Relaxed structures: Sc5Zn4Al

Films of Sc5Zn4Al with (101) faces were cut to different thicknesses. Each has the bulk's composition, and bare surfaces. Indices refer to the conventional cell of the ordered crystal (P4/mmm). On the cubic axes of the simpler crystal in which Al and Zn aren't told apart, (101) is of the type {510}. The in-plane lattice was held at the bulk's, and all atoms relaxed.

Sc5Zn4Al (P4/mmm), relaxed in r2SCAN+rVV10:
{"group": "P4/mmm", "cell": {"a": 3.321, "c": 16.722}, "sites": [["Al", "1d", 0.5, 0.5, 0.5], ["Sc", "1a", 0, 0, 0], ["Sc", "2g", 0, 0, 0.1982], ["Sc", "2g", 0, 0, 0.395], ["Zn", "2h", 0.5, 0.5, 0.0997], ["Zn", "2h", 0.5, 0.5, 0.2968]]}

The (101) surface of Sc5Zn4Al (P4/mmm), 6.5 Å film, relaxed in r2SCAN:
20
Lattice="17.0972 0 0 0 3.3327 0 0 0 18.8355" pbc="T T F"
Sc 9.645 0 6.481
Zn 1.808 1.666 6.721
Sc 13.181 0 7.026
Zn 4.602 1.666 7.444
Al 7.5 1.666 7.386
Sc 16.667 0 7.872
Zn 11.199 1.666 8.103
Sc 2.667 0 8.708
Zn 14.558 1.666 8.817
Sc 6.01 0 9.271
Sc 9.14 0 9.564
Zn 0.592 1.666 10.018
Sc 12.483 0 10.128
Zn 3.952 1.666 10.733
Sc 15.581 0 10.964
Al 7.65 1.666 11.45
Zn 10.548 1.666 11.391
Sc 1.969 0 11.81
Zn 13.342 1.666 12.115
Sc 5.505 0 12.355

The (101) surface of Sc5Zn4Al (P4/mmm), 6.5 Å film, relaxed in PBEsol:
20
Lattice="16.9535 0 0 0 3.3038 0 0 0 18.8355" pbc="T T F"
Sc 9.581 0 6.492
Zn 1.798 1.652 6.742
Sc 13.074 0 7.045
Al 7.446 1.652 7.419
Zn 4.574 1.652 7.451
Sc 16.526 0 7.883
Zn 11.102 1.652 8.116
Sc 2.649 0 8.728
Zn 14.436 1.652 8.833
Sc 5.951 0 9.283
Sc 9.071 0 9.552
Zn 0.587 1.652 10.002
Sc 12.374 0 10.108
Zn 3.921 1.652 10.719
Sc 15.45 0 10.952
Al 7.577 1.652 11.416
Zn 10.449 1.652 11.384
Sc 1.949 0 11.79
Zn 13.225 1.652 12.094
Sc 5.442 0 12.343

The (101) surface of Sc5Zn4Al (P4/mmm), 6.5 Å film, relaxed in r2SCAN+rVV10:
20
Lattice="17.0492 0 0 0 3.3213 0 0 0 18.8355" pbc="T T F"
Sc 9.624 0 6.475
Zn 1.811 1.661 6.725
Sc 13.15 0 7.025
Zn 4.59 1.661 7.447
Al 7.474 1.661 7.385
Sc 16.619 0 7.868
Zn 11.168 1.661 8.107
Sc 2.661 0 8.715
Zn 14.519 1.661 8.826
Sc 5.99 0 9.279
Sc 9.117 0 9.556
Zn 0.588 1.661 10.01
Sc 12.447 0 10.12
Zn 3.94 1.661 10.729
Sc 15.538 0 10.968
Zn 10.517 1.661 11.388
Al 7.633 1.661 11.451
Sc 1.958 0 11.811
Zn 13.296 1.661 12.11
Sc 5.483 0 12.36

The (101) surface of Sc5Zn4Al (P4/mmm), 9.7 Å film, relaxed in r2SCAN:
30
Lattice="17.0972 0 0 0 3.3327 0 0 0 22.0759" pbc="T T F"
Sc 9.804 0 6.482
Zn 1.679 1.666 6.608
Sc 13.174 0 7.194
Zn 4.572 1.666 7.215
Al 7.645 1.666 7.331
Sc 16.606 0 7.797
Zn 11.211 1.666 8.316
Sc 2.69 0 8.573
Sc 5.93 0 9.019
Zn 14.575 1.666 8.971
Sc 9.158 0 9.544
Zn 0.66 1.666 9.796
Sc 12.504 0 10.287
Zn 4.102 1.666 10.563
Sc 15.799 0 11.038
Al 7.251 1.666 11.038
Zn 10.399 1.666 11.513
Sc 1.998 0 11.789
Zn 13.841 1.666 12.28
Sc 5.343 0 12.532
Sc 8.571 0 13.057
Zn 17.024 1.666 13.105
Sc 11.811 0 13.503
Zn 3.29 1.666 13.76
Sc 14.993 0 14.279
Al 6.856 1.666 14.745
Sc 1.327 0 14.882
Zn 9.929 1.666 14.861
Zn 12.823 1.666 15.468
Sc 4.697 0 15.594

The (101) surface of Sc5Zn4Al (P4/mmm), 9.7 Å film, relaxed in PBEsol:
30
Lattice="16.9535 0 0 0 3.3038 0 0 0 22.0759" pbc="T T F"
Sc 9.734 0 6.546
Zn 1.674 1.652 6.644
Sc 13.07 0 7.228
Zn 4.53 1.652 7.249
Al 7.577 1.652 7.421
Sc 16.462 0 7.815
Zn 11.124 1.652 8.375
Sc 2.655 0 8.609
Zn 14.454 1.652 9.005
Sc 5.852 0 9.066
Sc 9.088 0 9.566
Zn 0.641 1.652 9.802
Sc 12.418 0 10.298
Zn 4.038 1.652 10.583
Sc 15.666 0 11.038
Al 7.19 1.652 11.038
Zn 10.341 1.652 11.493
Sc 1.961 0 11.777
Zn 13.738 1.652 12.274
Sc 5.291 0 12.509
Sc 8.527 0 13.01
Zn 16.879 1.652 13.071
Sc 11.724 0 13.467
Zn 3.255 1.652 13.701
Sc 14.871 0 14.261
Al 6.803 1.652 14.655
Sc 1.309 0 14.848
Zn 9.85 1.652 14.827
Zn 12.705 1.652 15.431
Sc 4.645 0 15.53

The (101) surface of Sc5Zn4Al (P4/mmm), 9.7 Å film, relaxed in r2SCAN+rVV10:
30
Lattice="17.0492 0 0 0 3.3213 0 0 0 22.0759" pbc="T T F"
Sc 9.782 0 6.486
Zn 1.686 1.661 6.622
Sc 13.143 0 7.197
Zn 4.555 1.661 7.22
Al 7.612 1.661 7.33
Sc 16.558 0 7.798
Zn 11.181 1.661 8.33
Sc 2.683 0 8.59
Sc 5.906 0 9.029
Zn 14.534 1.661 8.984
Sc 9.13 0 9.539
Zn 0.655 1.661 9.801
Sc 12.472 0 10.29
Zn 4.089 1.661 10.576
Sc 15.755 0 11.038
Al 7.23 1.661 11.038
Zn 10.372 1.661 11.5
Sc 1.988 0 11.786
Zn 13.805 1.661 12.274
Sc 5.33 0 12.537
Sc 8.555 0 13.047
Zn 16.975 1.661 13.091
Sc 11.778 0 13.486
Zn 3.279 1.661 13.746
Sc 14.951 0 14.278
Al 6.848 1.661 14.746
Sc 1.318 0 14.879
Zn 9.905 1.661 14.856
Zn 12.774 1.661 15.454
Sc 4.678 0 15.59

The (101) surface of Sc5Zn4Al (P4/mmm), 13.0 Å film, relaxed in r2SCAN:
40
Lattice="17.0972 0 0 0 3.3327 0 0 0 25.3162" pbc="T T F"
Zn 1.674 1.666 6.528
Sc 9.798 0 6.583
Sc 13.152 0 7.207
Zn 4.579 1.666 7.197
Al 7.645 1.666 7.434
Sc 16.609 0 7.768
Zn 11.214 1.666 8.401
Sc 2.658 0 8.491
Zn 14.596 1.666 8.927
Sc 5.89 0 9.041
Sc 9.152 0 9.646
Zn 0.67 1.666 9.772
Sc 12.582 0 10.335
Zn 3.982 1.666 10.448
Sc 15.794 0 11
Al 7.157 1.666 11.096
Zn 10.6 1.666 11.551
Sc 1.973 0 11.758
Zn 13.858 1.666 12.335
Sc 5.15 0 12.408
Sc 8.702 0 12.908
Zn 17.091 1.666 12.982
Sc 11.879 0 13.558
Zn 3.252 1.666 13.765
Al 6.695 1.666 14.22
Sc 15.155 0 14.317
Zn 9.87 1.666 14.868
Sc 1.27 0 14.982
Zn 13.182 1.666 15.544
Sc 4.7 0 15.67
Sc 7.962 0 16.275
Zn 16.353 1.666 16.389
Sc 11.194 0 16.826
Zn 2.639 1.666 16.915
Sc 14.34 0 17.548
Al 6.207 1.666 17.883
Sc 0.7 0 18.109
Zn 9.274 1.666 18.119
Sc 4.055 0 18.734
Zn 12.178 1.666 18.788

The (101) surface of Sc5Zn4Al (P4/mmm), 13.0 Å film, relaxed in PBEsol:
40
Lattice="16.9535 0 0 0 3.3038 0 0 0 25.3162" pbc="T T F"
Sc 9.739 0 6.644
Zn 1.647 1.652 6.585
Zn 4.531 1.652 7.225
Sc 13.052 0 7.254
Al 7.586 1.652 7.508
Sc 16.463 0 7.816
Sc 2.631 0 8.542
Zn 11.13 1.652 8.454
Zn 14.469 1.652 8.976
Sc 5.818 0 9.065
Sc 9.082 0 9.668
Zn 0.658 1.652 9.808
Sc 12.479 0 10.357
Zn 3.954 1.652 10.48
Sc 15.661 0 11.019
Al 7.093 1.652 11.084
Zn 10.508 1.652 11.56
Sc 1.965 0 11.768
Zn 13.736 1.652 12.345
Sc 5.119 0 12.421
Sc 8.617 0 12.895
Zn 0 1.652 12.971
Sc 11.771 0 13.548
Zn 3.227 1.652 13.757
Al 6.642 1.652 14.232
Sc 15.028 0 14.297
Zn 9.782 1.652 14.836
Sc 1.257 0 14.959
Zn 13.077 1.652 15.508
Sc 4.653 0 15.649
Sc 7.918 0 16.251
Zn 16.22 1.652 16.34
Sc 11.104 0 16.775
Zn 2.606 1.652 16.862
Sc 14.226 0 17.501
Al 6.15 1.652 17.809
Sc 0.684 0 18.062
Zn 9.204 1.652 18.091
Sc 3.997 0 18.672
Zn 12.088 1.652 18.731

The (101) surface of Sc5Zn4Al (P4/mmm), 13.0 Å film, relaxed in r2SCAN+rVV10:
40
Lattice="17.0492 0 0 0 3.3213 0 0 0 25.3162" pbc="T T F"
Zn 1.675 1.661 6.541
Sc 9.78 0 6.593
Sc 13.12 0 7.217
Zn 4.564 1.661 7.205
Al 7.618 1.661 7.44
Sc 16.561 0 7.775
Zn 11.184 1.661 8.424
Sc 2.649 0 8.506
Zn 14.557 1.661 8.944
Sc 5.868 0 9.052
Sc 9.125 0 9.652
Zn 0.666 1.661 9.782
Sc 12.553 0 10.342
Zn 3.967 1.661 10.455
Sc 15.75 0 11.006
Al 7.132 1.661 11.103
Zn 10.576 1.661 11.547
Sc 1.967 0 11.762
Zn 13.821 1.661 12.337
Sc 5.128 0 12.412
Sc 8.685 0 12.904
Zn 17.041 1.661 12.98
Sc 11.847 0 13.554
Zn 3.237 1.661 13.769
Al 6.681 1.661 14.214
Sc 15.112 0 14.31
Zn 9.846 1.661 14.861
Sc 1.261 0 14.974
Zn 13.147 1.661 15.534
Sc 4.688 0 15.664
Sc 7.945 0 16.264
Zn 16.305 1.661 16.372
Sc 11.164 0 16.81
Zn 2.629 1.661 16.892
Sc 14.301 0 17.541
Al 6.195 1.661 17.877
Sc 0.693 0 18.099
Zn 9.249 1.661 18.111
Sc 4.033 0 18.723
Zn 12.138 1.661 18.775
